Relaxed structures: In4Ga2PAs5

In In4Ga2PAs5, one In atom in 12 (site 1 of 4) was replaced by Ti, Sn or Hg. All runs used one cell of 36 atoms, in which the atoms and the lattice relaxed.

In4Ga2PAs5 (P1), relaxed in r2SCAN:
36
Lattice="1.9201 -4.1842 -8.1282 9.1799 2.0916 0.0233 -1.92 -8.3654 8.1267" pbc="T T T"
In 7.781 -4.184 -6.737
As 9.319 -2.092 -6.38
In 4.25 -6.275 -5.421
As 5.786 -4.184 -5.046
Ga 10.093 -6.275 -3.999
Ga 10.093 -2.092 -3.999
As 2.231 -6.275 -3.744
As 2.231 -2.092 -3.744
In 6.9 -4.184 -2.667
In 6.9 0 -2.666
P 8.356 -6.275 -2.318
P 8.356 -2.092 -2.318
In 3.335 -6.275 -1.371
In 3.335 -2.092 -1.37
As 4.863 -8.367 -1.02
As 4.863 -4.183 -1.02
As 4.863 0 -1.019
Ga 9.166 -6.275 -0.035
Ga 9.166 -2.092 -0.034
As 1.299 -10.458 0.285
As 1.299 -6.275 0.285
As 1.299 -2.092 0.286
In 5.861 -8.366 1.391
In 5.861 -4.183 1.391
As 7.399 -6.275 1.747
As 7.399 -2.091 1.748
In 2.33 -10.458 2.706
In 2.33 -6.274 2.706
As 3.866 -8.366 3.081
As 3.866 -4.183 3.082
Ga 8.173 -6.274 4.128
As 0.311 -6.274 4.383
In 4.98 -4.183 5.461
P 6.436 -6.274 5.809
In 1.415 -6.274 6.757
Ga 7.246 -6.274 8.093

In4Ga2PAs5 (P1), relaxed in PBEsol:
36
Lattice="1.914 -4.1763 -8.1015 9.1555 2.0869 0.0247 -1.9138 -8.346 8.0982" pbc="T T T"
In 7.76 -4.176 -6.713
As 9.293 -2.089 -6.358
In 4.239 -6.263 -5.403
As 5.768 -4.176 -5.028
Ga 10.064 -6.262 -3.983
Ga 10.064 -2.088 -3.982
As 2.223 -6.262 -3.732
As 2.222 -2.088 -3.731
In 6.886 -4.175 -2.657
In 6.886 -0.001 -2.656
P 8.331 -6.262 -2.311
P 8.331 -2.088 -2.31
In 3.329 -6.262 -1.367
In 3.329 -2.088 -1.365
As 4.851 -8.349 -1.019
As 4.851 -4.175 -1.018
As 4.851 -0.001 -1.017
Ga 9.142 -6.261 -0.037
Ga 9.142 -2.087 -0.036
As 1.296 -10.435 0.282
As 1.296 -6.261 0.283
As 1.296 -2.087 0.284
In 5.846 -8.348 1.386
In 5.846 -4.174 1.387
As 7.379 -6.261 1.741
As 7.379 -2.087 1.742
In 2.325 -10.434 2.696
In 2.325 -6.26 2.697
As 3.855 -8.347 3.071
As 3.855 -4.173 3.072
Ga 8.15 -6.26 4.117
As 0.309 -6.26 4.368
In 4.972 -4.173 5.443
P 6.417 -6.26 5.789
In 1.415 -6.259 6.734
Ga 7.228 -6.259 8.063

In4Ga2PAs5 (P1), relaxed in HSE06:
36
Lattice="1.9224 -4.187 -8.1376 9.1799 2.0945 0.0199 -1.9229 -8.3779 8.1395" pbc="T T T"
In 7.78 -4.187 -6.747
As 9.315 -2.093 -6.391
In 4.255 -6.282 -5.427
As 5.788 -4.187 -5.053
Ga 10.094 -6.281 -4.005
Ga 10.094 -2.093 -4.006
As 2.238 -6.282 -3.747
As 2.238 -2.093 -3.747
In 6.899 -4.188 -2.671
In 6.899 0.001 -2.672
P 8.35 -6.282 -2.324
P 8.35 -2.093 -2.324
In 3.337 -6.282 -1.371
In 3.338 -2.094 -1.371
As 4.863 -8.376 -1.021
As 4.863 -4.188 -1.021
As 4.863 0 -1.022
Ga 9.165 -6.282 -0.036
Ga 9.165 -2.094 -0.037
As 1.304 -10.471 0.289
As 1.304 -6.282 0.289
As 1.305 -2.094 0.288
In 5.858 -8.377 1.392
In 5.858 -4.188 1.391
As 7.392 -6.282 1.748
As 7.392 -2.094 1.747
In 2.332 -10.471 2.712
In 2.332 -6.283 2.711
As 3.865 -8.377 3.086
As 3.865 -4.189 3.085
Ga 8.171 -6.283 4.133
As 0.315 -6.283 4.392
In 4.977 -4.189 5.467
P 6.428 -6.283 5.815
In 1.415 -6.284 6.767
Ga 7.243 -6.283 8.102

Ti substituting for In (site 1 of 4) in In4Ga2PAs5 (P1), 1 in 12, spin-polarized, relaxed in r2SCAN:
36
Lattice="1.9094 -4.1668 -8.0745 9.2108 2.0825 0.0429 -1.9089 -8.33 8.0727" pbc="T T T"
In 7.793 -4.165 -6.685
As 9.332 -2.08 -6.326
In 4.241 -2.085 -5.309
As 5.794 -4.172 -5.004
Ga 10.13 -6.249 -3.953
Ga 10.115 -2.081 -3.957
As 2.245 -6.244 -3.754
As 2.218 -2.084 -3.601
In 6.917 -4.182 -2.631
In 6.919 0.005 -2.626
P 8.389 -6.253 -2.281
P 8.37 -2.093 -2.294
In 3.35 -6.213 -1.376
Ti 3.353 -2.084 -1.35
As 4.863 -8.328 -1.01
As 4.855 -4.076 -1.016
As 4.854 -0.094 -1.01
Ga 9.212 -6.251 -0.008
Ga 9.194 -2.08 -0.023
As 1.341 -2.082 0.179
As 1.307 -10.419 0.331
As 1.31 -6.243 0.277
In 5.877 -8.327 1.39
In 5.89 -4.171 1.383
As 7.432 -6.251 1.753
As 7.431 -2.083 1.753
In 2.353 -2.082 2.628
In 2.343 -6.247 2.696
As 3.885 -8.328 3.077
As 3.886 -4.163 3.059
Ga 8.205 -6.25 4.128
As 0.323 -6.252 4.374
In 5.002 -4.156 5.433
P 6.46 -6.235 5.792
In 1.437 -6.282 6.747
Ga 7.288 -6.248 8.062

Ti substituting for In (site 1 of 4) in In4Ga2PAs5 (P1), 1 in 12, spin-polarized, relaxed in PBEsol:
36
Lattice="1.9045 -4.1605 -8.0508 9.1719 2.0783 0.0396 -1.9041 -8.3109 8.0456" pbc="T T T"
As 9.296 -2.078 -6.312
In 4.229 -2.082 -5.285
As 5.774 -4.165 -4.991
Ga 10.083 -6.237 -3.945
Ga 10.074 -2.079 -3.945
As 2.237 -6.234 -3.748
As 2.223 -2.082 -3.566
In 6.892 -4.172 -2.627
In 6.892 0.003 -2.62
P 8.349 -6.241 -2.276
P 8.333 -2.088 -2.289
In 3.336 -6.203 -1.376
Ti 3.337 -2.08 -1.341
As 4.845 -8.312 -1.015
As 4.814 -4.049 -1.031
As 4.813 -0.113 -1.018
Ga 9.173 -6.238 -0.014
Ga 9.16 -2.079 -0.032
As 1.353 -2.078 0.168
As 1.303 -10.396 0.335
As 1.306 -6.232 0.275
In 5.853 -8.309 1.38
In 5.862 -4.159 1.365
In 5.857 0.002 1.377
As 7.399 -6.237 1.743
As 7.401 -2.077 1.738
In 2.347 -2.078 2.619
In 2.331 -6.234 2.688
As 3.87 -4.156 3.045
As 3.868 -8.309 3.064
Ga 8.166 -6.237 4.117
As 0.316 -6.238 4.361
In 4.983 -4.147 5.411
P 6.425 -6.223 5.774
In 1.426 -6.266 6.727
Ga 7.259 -6.23 8.031

Ti substituting for In (site 1 of 4) in In4Ga2PAs5 (P1), 1 in 12, spin-polarized, relaxed in HSE06:
36
Lattice="1.9127 -4.1705 -8.0872 9.2108 2.0855 0.0385 -1.9127 -8.3425 8.088" pbc="T T T"
In 7.794 -4.17 -6.696
As 9.328 -2.081 -6.34
In 4.243 -2.087 -5.322
As 5.795 -4.175 -5.014
Ga 10.132 -6.257 -3.96
Ga 10.116 -2.085 -3.967
As 2.253 -6.251 -3.754
As 2.218 -2.086 -3.617
In 6.918 -4.185 -2.641
In 6.922 0.005 -2.637
P 8.382 -6.261 -2.289
P 8.366 -2.094 -2.302
In 3.355 -6.22 -1.374
Ti 3.355 -2.086 -1.352
As 4.862 -8.338 -1.012
As 4.867 -4.09 -1.015
As 4.867 -0.085 -1.012
Ga 9.21 -6.259 -0.012
Ga 9.191 -2.084 -0.026
As 1.334 -2.085 0.188
As 1.313 -10.433 0.33
As 1.315 -6.251 0.28
In 5.873 -8.339 1.39
In 5.887 -4.175 1.386
As 7.424 -6.26 1.752
As 7.425 -2.086 1.754
In 2.351 -2.085 2.635
In 2.345 -6.256 2.701
As 3.883 -8.341 3.081
As 3.884 -4.168 3.063
Ga 8.202 -6.257 4.132
As 0.328 -6.262 4.382
In 4.995 -4.163 5.441
P 6.45 -6.244 5.797
In 1.439 -6.292 6.757
Ga 7.281 -6.255 8.072

Sn substituting for In (site 1 of 4) in In4Ga2PAs5 (P1), 1 in 12, relaxed in r2SCAN:
36
Lattice="1.9272 -4.2018 -8.1596 9.1987 2.1094 0.0151 -1.9401 -8.3986 8.1539" pbc="T T T"
In 7.81 -4.199 -6.744
As 9.348 -2.097 -6.414
In 4.27 -6.303 -5.441
As 5.795 -4.198 -5.072
Ga 10.101 -6.292 -4.019
Ga 10.105 -2.117 -4.02
As 2.233 -6.311 -3.775
As 2.223 -2.103 -3.769
In 6.924 -4.191 -2.698
In 6.933 0.005 -2.699
P 8.365 -6.293 -2.337
P 8.375 -2.096 -2.339
In 3.31 -10.471 -1.38
In 3.313 -6.317 -1.387
Sn 3.35 -2.087 -1.381
As 4.873 -8.395 -1.028
As 4.871 -4.216 -1.025
As 4.887 0.032 -1.019
Ga 9.177 -2.118 -0.056
Ga 9.165 -6.29 -0.047
As 1.284 -10.494 0.291
As 1.291 -6.312 0.284
As 1.292 -2.103 0.279
In 5.865 -8.395 1.391
In 5.874 -4.186 1.414
As 7.404 -6.297 1.745
As 7.418 -2.092 1.75
In 2.335 -10.491 2.71
In 2.319 -6.295 2.711
As 3.862 -8.391 3.082
As 3.865 -4.202 3.088
Ga 8.166 -6.262 4.139
As 0.299 -6.291 4.396
In 4.981 -4.187 5.472
P 6.432 -6.288 5.818
Ga 7.238 -6.267 8.097

Sn substituting for In (site 1 of 4) in In4Ga2PAs5 (P1), 1 in 12, relaxed in PBEsol:
36
Lattice="1.9271 -4.1885 -8.1364 9.1604 2.0943 0.0105 -1.9284 -8.3718 8.1334" pbc="T T T"
In 7.784 -4.195 -6.727
As 9.317 -2.097 -6.399
In 4.264 -6.287 -5.426
As 5.779 -4.188 -5.058
Ga 10.065 -6.28 -4.009
Ga 10.068 -2.12 -4.011
As 2.233 -6.291 -3.764
As 2.215 -2.093 -3.762
In 6.905 -4.183 -2.692
In 6.905 -0.005 -2.694
P 8.336 -6.278 -2.333
P 8.344 -2.095 -2.338
In 3.302 -10.443 -1.376
In 3.308 -6.306 -1.384
Sn 3.34 -2.09 -1.379
As 4.865 -8.376 -1.026
As 4.861 -4.212 -1.023
As 4.866 0.028 -1.02
Ga 9.133 -6.276 -0.053
Ga 9.146 -2.118 -0.064
As 1.288 -10.457 0.294
As 1.295 -6.291 0.283
As 1.289 -2.093 0.281
In 5.85 -8.376 1.387
In 5.857 -4.178 1.409
As 7.382 -6.284 1.739
As 7.396 -2.089 1.739
In 2.334 -10.461 2.706
In 2.313 -6.278 2.705
As 3.854 -8.366 3.073
As 3.854 -4.193 3.079
Ga 8.132 -6.25 4.13
As 0.299 -6.269 4.383
In 4.965 -4.18 5.456
P 6.403 -6.276 5.801
Ga 7.211 -6.254 8.07

Sn substituting for In (site 1 of 4) in In4Ga2PAs5 (P1), 1 in 12, relaxed in HSE06:
36
Lattice="1.9357 -4.2063 -8.1699 9.2011 2.1048 0.0097 -1.9386 -8.4099 8.1678" pbc="T T T"
In 7.816 -4.207 -6.762
As 9.349 -2.101 -6.426
In 4.285 -6.312 -5.446
As 5.807 -4.204 -5.081
Ga 10.113 -6.307 -4.031
Ga 10.113 -2.124 -4.028
As 2.247 -6.316 -3.778
As 2.236 -2.101 -3.765
In 6.931 -4.205 -2.702
In 6.932 -0.002 -2.704
P 8.37 -6.308 -2.346
P 8.374 -2.104 -2.345
In 3.32 -10.49 -1.381
In 3.325 -6.33 -1.389
Sn 3.358 -2.102 -1.38
As 4.881 -8.411 -1.031
As 4.879 -4.226 -1.028
As 4.879 0.022 -1.029
Ga 9.173 -6.303 -0.052
Ga 9.182 -2.126 -0.059
As 1.297 -10.506 0.296
As 1.304 -6.317 0.287
As 1.301 -2.103 0.281
In 5.871 -8.41 1.39
In 5.881 -4.199 1.41
As 7.408 -6.311 1.741
As 7.417 -2.097 1.744
In 2.346 -10.507 2.718
In 2.329 -6.306 2.718
As 3.87 -8.404 3.087
As 3.872 -4.21 3.088
Ga 8.169 -6.279 4.142
As 0.307 -6.3 4.402
In 4.98 -4.199 5.478
P 6.429 -6.303 5.826
Ga 7.239 -6.283 8.109

Hg substituting for In (site 1 of 4) in In4Ga2PAs5 (P1), 1 in 12, relaxed in r2SCAN:
36
Lattice="1.9147 -4.1492 -8.1012 9.1954 2.0955 0.022 -1.9239 -8.3843 8.1432" pbc="T T T"
As 9.322 -2.061 -6.357
As 5.784 -4.161 -5.019
Ga 10.11 -6.246 -3.963
Ga 10.104 -2.054 -3.971
As 2.229 -6.246 -3.709
As 2.22 -2.069 -3.72
In 6.898 -4.17 -2.631
In 6.918 0.029 -2.646
P 8.371 -6.255 -2.29
P 8.359 -2.077 -2.3
In 3.35 -6.234 -1.337
Hg 3.321 -2.077 -1.349
As 4.863 -8.345 -0.99
As 4.868 -4.15 -0.995
As 4.881 -0.011 -1.025
Ga 9.186 -6.265 -0.013
Ga 9.162 -2.072 -0.011
As 1.305 -10.453 0.319
As 1.296 -6.261 0.305
As 1.282 -2.097 0.281
In 5.862 -8.355 1.418
In 5.86 -4.193 1.395
In 5.861 -0.001 1.38
As 7.413 -6.269 1.764
As 7.392 -2.097 1.77
In 2.336 -6.275 2.723
In 2.322 -2.094 2.689
In 2.316 -10.455 2.757
As 3.869 -8.368 3.114
As 3.867 -4.18 3.092
Ga 8.196 -6.284 4.14
As 0.318 -6.284 4.402
In 4.992 -4.192 5.469
P 6.459 -6.271 5.817
In 1.441 -6.311 6.772
Ga 7.259 -6.299 8.106

Hg substituting for In (site 1 of 4) in In4Ga2PAs5 (P1), 1 in 12, relaxed in PBEsol:
36
Lattice="1.9074 -4.1386 -8.0743 9.1558 2.0897 0.021 -1.9168 -8.359 8.1141" pbc="T T T"
As 9.282 -2.055 -6.336
As 5.76 -4.15 -5.001
Ga 10.065 -6.228 -3.951
Ga 10.059 -2.048 -3.959
As 2.219 -6.228 -3.696
As 2.215 -2.066 -3.701
In 6.871 -4.16 -2.621
In 6.889 0.029 -2.633
P 8.332 -6.238 -2.285
P 8.319 -2.071 -2.293
In 3.342 -6.216 -1.334
Hg 3.304 -2.072 -1.349
As 4.845 -8.321 -0.989
As 4.84 -4.127 -0.999
As 4.852 -0.023 -1.022
Ga 9.148 -6.247 -0.017
Ga 9.123 -2.065 -0.014
As 1.302 -10.423 0.314
As 1.293 -6.242 0.301
As 1.285 -2.089 0.274
In 5.836 -8.33 1.414
In 5.833 -4.181 1.384
In 5.835 0.001 1.373
As 7.381 -6.25 1.755
As 7.359 -2.091 1.761
In 2.305 -10.425 2.745
In 2.325 -6.257 2.712
In 2.309 -2.087 2.68
As 3.85 -8.344 3.105
As 3.849 -4.167 3.08
Ga 8.16 -6.266 4.124
As 0.316 -6.266 4.388
In 4.973 -4.179 5.448
P 6.428 -6.253 5.796
In 1.44 -6.292 6.749
Ga 7.226 -6.279 8.076

Hg substituting for In (site 1 of 4) in In4Ga2PAs5 (P1), 1 in 12, relaxed in HSE06:
36
Lattice="1.9148 -4.1727 -8.1015 9.2189 2.0947 0.0339 -1.92 -8.3726 8.1142" pbc="T T T"
In 7.796 -4.166 -6.716
As 9.333 -2.076 -6.347
As 5.796 -4.178 -5.02
Ga 10.139 -6.266 -3.966
Ga 10.129 -2.067 -3.97
As 2.238 -6.261 -3.721
As 2.227 -2.087 -3.717
In 6.923 -4.185 -2.635
In 6.929 0.017 -2.633
P 8.388 -6.272 -2.3
P 8.374 -2.087 -2.301
In 3.365 -6.245 -1.351
Hg 3.335 -2.085 -1.351
As 4.877 -8.358 -1.006
As 4.883 -4.159 -1.012
As 4.888 -0.019 -1.011
Ga 9.211 -6.273 -0.018
Ga 9.192 -2.074 -0.014
As 1.313 -10.462 0.298
As 1.307 -6.266 0.289
As 1.291 -2.092 0.276
In 5.876 -8.36 1.405
In 5.878 -4.19 1.382
As 7.427 -6.273 1.753
As 7.411 -2.095 1.764
In 2.331 -10.46 2.736
In 2.35 -6.276 2.709
In 2.337 -2.089 2.683
As 3.879 -8.37 3.098
As 3.88 -4.178 3.077
Ga 8.221 -6.286 4.135
As 0.328 -6.283 4.386
In 5.01 -4.184 5.455
P 6.47 -6.267 5.804
In 1.455 -6.303 6.759
Ga 7.281 -6.287 8.095
